Tetragonal BaSmFe2O5 from first principles

The starting structure is a calculated one from the Open Quantum Materials Database.

How was it computed?
Structure relaxed by PBEsol in the program VASP. Relaxed separately: the machine-learned potential SevenNet-0 and r2SCAN (VASP).

Computing times, on virtual CPUs of a shared Intel Xeon server
Method | k-points | One run
PBEsol (VASP) | 9×9×5 | not given
r2SCAN (VASP) | 9×9×5 | not given
SevenNet-0 | n/a | under 1 s on 1 CPU
PBEsol+DMFT (w2dynamics) | 10×10×6 | 5.6 min on 8 CPUs
One run is the wall time to compute the 9-atom cell from scratch, at fixed geometry with those k-points, plus any analysis of its bands, orbitals and charges, which differs between methods. DMFT's k-points and times are for primitive cells, which can have fewer atoms, and one run covers its bands and all the iterations of its loop.

A machine-learned potential finds that this structure, once disturbed, distorts and gains at least 18 meV per atom. PBEsol often misses the gap of magnetic compounds like this one. PBEsol: Without U the 4f levels lie too near the Fermi level. r2SCAN: Without U the 4f levels lie too near the Fermi level. The spins were started parallel, and another order may lie lower.

What does the calculation predict?
Formation energy (eV/atom): PBEsol gives −2.209, r2SCAN gives −2.461
Spin moment per atom (μB): PBEsol gives 1.31, r2SCAN gives 1.58
Volume per atom (Å³): PBEsol gives 12.18, SevenNet-0 gives 13.76, r2SCAN gives 13.11
Bulk modulus (GPa): SevenNet-0 gives 113

It has no band gap in PBEsol. Dynamical mean-field theory (PBEsol+DMFT in w2dynamics; U = 7.2 eV and J = 0.82 eV on Fe d; a static U of 8 eV on O p; no 4f states) describes the paramagnet at 600 K. Such results depend on U and J, and some true Mott insulators stay metals. The paramagnet is a bad metal, in which d electrons of Fe scatter too strongly to form quasiparticles, so it has no mass enhancement. It has unscreened d moments of up to 4.1 μB.

What is known of its stability?
At 0 K, SevenNet-0 finds it unstable, with imaginary vibration at the zone centre (down to 155i cm⁻¹).

Where are the atoms?
The crystal is tetragonal (P4/mmm). Its primitive cell in POSCAR format:
BaSmFe2O5
1.0
3.8638 0 0
0 3.8638 0
0 0 7.3413
O Fe Ba Sm
5 2 1 1
Direct
0.5 0.5 0
0 0.5 0.2951
0 0.5 0.7049
0.5 0 0.2951
0.5 0 0.7049
0.5 0.5 0.268
0.5 0.5 0.732
0 0 0
0 0 0.5

Sm has 8 O at 2.45 Å; Fe has 5 O at 1.94 to 1.97 Å.